Relaxed structures: Ti4TaAl2C3

In Ti4TaAl2C3, one C atom in 12 (site 3 of 3) was replaced by B, S or Cl. All runs used one cell of 40 atoms, in which the atoms and the lattice relaxed.

Ti4TaAl2C3 (R3m), relaxed in r2SCAN:
{"group": "R3m", "cell": {"a": 3.075, "c": 48.495}, "sites": [["Al", "3a", 0, 0, 0.4032], ["Al", "3a", 0, 0, 0.5962], ["C", "3a", 0, 0, 0.1411], ["C", "3a", 0, 0, 0.8606], ["C", "3a", 0, 0, 0.9998], ["Ta", "3a", 0, 0, 0.7832], ["Ti", "3a", 0, 0, 0.2158], ["Ti", "3a", 0, 0, 0.3097], ["Ti", "3a", 0, 0, 0.5003], ["Ti", "3a", 0, 0, 0.6902]]}

Ti4TaAl2C3 (R3m), relaxed in PBEsol:
{"group": "R3m", "cell": {"a": 3.059, "c": 48.188}, "sites": [["Al", "3a", 0, 0, 0.4039], ["Al", "3a", 0, 0, 0.5969], ["C", "3a", 0, 0, 0.0002], ["C", "3a", 0, 0, 0.1395], ["C", "3a", 0, 0, 0.8588], ["Ta", "3a", 0, 0, 0.2166], ["Ti", "3a", 0, 0, 0.3099], ["Ti", "3a", 0, 0, 0.4996], ["Ti", "3a", 0, 0, 0.6903], ["Ti", "3a", 0, 0, 0.7843]]}

B substituting for C (site 3 of 3) in Ti4TaAl2C3 (R3m), 1 in 12, relaxed in r2SCAN:
{"group": "R3m", "cell": {"a": 6.17, "c": 48.573}, "sites": [["Al", "3a", 0, 0, 0.4043], ["Al", "3a", 0, 0, 0.5963], ["Al", "9b", 0.0021, 0.5011, 0.404], ["Al", "9b", 0.1676, 0.3353, 0.93], ["B", "3a", 0, 0, 0.0001], ["C", "3a", 0, 0, 0.1395], ["C", "3a", 0, 0, 0.8589], ["C", "9b", 0.0001, 0.5001, 0.1396], ["C", "9b", 0.1667, 0.3334, 0.3335], ["C", "9b", 0.1668, 0.3335, 0.1923], ["Ta", "3a", 0, 0, 0.2165], ["Ta", "9b", 0.1667, 0.3335, 0.55], ["Ti", "3a", 0, 0, 0.3099], ["Ti", "3a", 0, 0, 0.4997], ["Ti", "3a", 0, 0, 0.6901], ["Ti", "3a", 0, 0, 0.7845], ["Ti", "9b", 0, 0.5, 0.4997], ["Ti", "9b", 0.007, 0.5035, 0.3094], ["Ti", "9b", 0.1667, 0.3334, 0.1177], ["Ti", "9b", 0.1703, 0.3405, 0.024]]}

B substituting for C (site 3 of 3) in Ti4TaAl2C3 (R3m), 1 in 12, relaxed in PBEsol:
{"group": "R3m", "cell": {"a": 6.137, "c": 48.259}, "sites": [["Al", "3a", 0, 0, 0.4036], ["Al", "3a", 0, 0, 0.5956], ["Al", "9b", 0.0015, 0.5008, 0.4033], ["Al", "9b", 0.1675, 0.335, 0.9293], ["B", "3a", 0, 0, 0.9998], ["C", "3a", 0, 0, 0.1413], ["C", "3a", 0, 0, 0.8604], ["C", "9b", 0.0001, 0.5, 0.9998], ["C", "9b", 0.0002, 0.5001, 0.1413], ["C", "9b", 0.1667, 0.3334, 0.1937], ["Ta", "3a", 0, 0, 0.7837], ["Ta", "9b", 0.0002, 0.5001, 0.7835], ["Ti", "3a", 0, 0, 0.2154], ["Ti", "3a", 0, 0, 0.3099], ["Ti", "3a", 0, 0, 0.5003], ["Ti", "3a", 0, 0, 0.69], ["Ti", "9b", 0, 0.5, 0.2155], ["Ti", "9b", 0.0079, 0.5039, 0.3093], ["Ti", "9b", 0.1667, 0.3334, 0.8337], ["Ti", "9b", 0.1704, 0.3408, 0.0239]]}

S substituting for C (site 3 of 3) in Ti4TaAl2C3 (R3m), 1 in 12, relaxed in r2SCAN:
{"group": "R3m", "cell": {"a": 6.188, "c": 48.605}, "sites": [["Al", "3a", 0, 0, 0.4046], ["Al", "3a", 0, 0, 0.5947], ["Al", "9b", 0.0052, 0.5026, 0.4037], ["Al", "9b", 0.169, 0.3381, 0.9291], ["C", "3a", 0, 0, 0.1412], ["C", "3a", 0, 0, 0.8605], ["C", "9b", 0.0001, 0.5001, 0.9998], ["C", "9b", 0.0004, 0.5002, 0.1412], ["C", "9b", 0.1668, 0.3336, 0.1938], ["S", "3a", 0, 0, 0.9999], ["Ta", "3a", 0, 0, 0.7834], ["Ta", "9b", 0.0005, 0.5003, 0.7833], ["Ti", "3a", 0, 0, 0.2155], ["Ti", "3a", 0, 0, 0.3093], ["Ti", "3a", 0, 0, 0.5002], ["Ti", "3a", 0, 0, 0.6907], ["Ti", "9b", 0.0001, 0.5, 0.5002], ["Ti", "9b", 0.0231, 0.5115, 0.308], ["Ti", "9b", 0.1669, 0.3338, 0.549], ["Ti", "9b", 0.1779, 0.3559, 0.0253]]}

S substituting for C (site 3 of 3) in Ti4TaAl2C3 (R3m), 1 in 12, relaxed in PBEsol:
{"group": "R3m", "cell": {"a": 6.155, "c": 48.283}, "sites": [["Al", "3a", 0, 0, 0.4045], ["Al", "3a", 0, 0, 0.5946], ["Al", "9b", 0.0044, 0.5022, 0.4036], ["Al", "9b", 0.1685, 0.337, 0.929], ["C", "3a", 0, 0, 0.1414], ["C", "3a", 0, 0, 0.8605], ["C", "9b", 0.0002, 0.5001, 0.9998], ["C", "9b", 0.0003, 0.5002, 0.1414], ["C", "9b", 0.1668, 0.3335, 0.1938], ["S", "3a", 0, 0, 0.9998], ["Ta", "3a", 0, 0, 0.7836], ["Ta", "9b", 0.0005, 0.5002, 0.7835], ["Ti", "3a", 0, 0, 0.2154], ["Ti", "3a", 0, 0, 0.3093], ["Ti", "3a", 0, 0, 0.5003], ["Ti", "3a", 0, 0, 0.6906], ["Ti", "9b", 0, 0.5, 0.5003], ["Ti", "9b", 0.0231, 0.5116, 0.308], ["Ti", "9b", 0.1669, 0.3339, 0.5489], ["Ti", "9b", 0.1779, 0.3557, 0.0251]]}

Cl substituting for C (site 3 of 3) in Ti4TaAl2C3 (R3m), 1 in 12, relaxed in r2SCAN:
{"group": "R3m", "cell": {"a": 6.177, "c": 48.662}, "sites": [["Al", "3a", 0, 0, 0.4047], ["Al", "3a", 0, 0, 0.5946], ["Al", "9b", 0.0044, 0.5022, 0.4037], ["Al", "9b", 0.1687, 0.3375, 0.9291], ["C", "3a", 0, 0, 0.1412], ["C", "3a", 0, 0, 0.8605], ["C", "9b", 0.0001, 0.5, 0.9998], ["C", "9b", 0.0003, 0.5002, 0.1412], ["C", "9b", 0.1668, 0.3335, 0.1938], ["Cl", "3a", 0, 0, 0.9999], ["Ta", "3a", 0, 0, 0.7834], ["Ta", "9b", 0.0006, 0.5003, 0.7833], ["Ti", "3a", 0, 0, 0.2155], ["Ti", "3a", 0, 0, 0.3092], ["Ti", "3a", 0, 0, 0.5002], ["Ti", "3a", 0, 0, 0.6908], ["Ti", "9b", 0.0001, 0.5001, 0.5002], ["Ti", "9b", 0.0261, 0.513, 0.3077], ["Ti", "9b", 0.167, 0.334, 0.549], ["Ti", "9b", 0.1794, 0.3587, 0.0256]]}

Cl substituting for C (site 3 of 3) in Ti4TaAl2C3 (R3m), 1 in 12, relaxed in PBEsol:
{"group": "R3m", "cell": {"a": 6.145, "c": 48.322}, "sites": [["Al", "3a", 0, 0, 0.4046], ["Al", "3a", 0, 0, 0.5946], ["Al", "9b", 0.0038, 0.5019, 0.4036], ["Al", "9b", 0.1683, 0.3366, 0.929], ["C", "3a", 0, 0, 0.1414], ["C", "3a", 0, 0, 0.8604], ["C", "9b", 0.0001, 0.5, 0.9998], ["C", "9b", 0.0003, 0.5001, 0.1414], ["C", "9b", 0.1668, 0.3335, 0.1938], ["Cl", "3a", 0, 0, 0.9998], ["Ta", "3a", 0, 0, 0.7836], ["Ta", "9b", 0.0005, 0.5003, 0.7835], ["Ti", "3a", 0, 0, 0.2155], ["Ti", "3a", 0, 0, 0.3091], ["Ti", "3a", 0, 0, 0.5003], ["Ti", "3a", 0, 0, 0.6907], ["Ti", "9b", 0.0001, 0.5, 0.5003], ["Ti", "9b", 0.0252, 0.5126, 0.3078], ["Ti", "9b", 0.167, 0.3341, 0.5489], ["Ti", "9b", 0.1788, 0.3576, 0.0253]]}
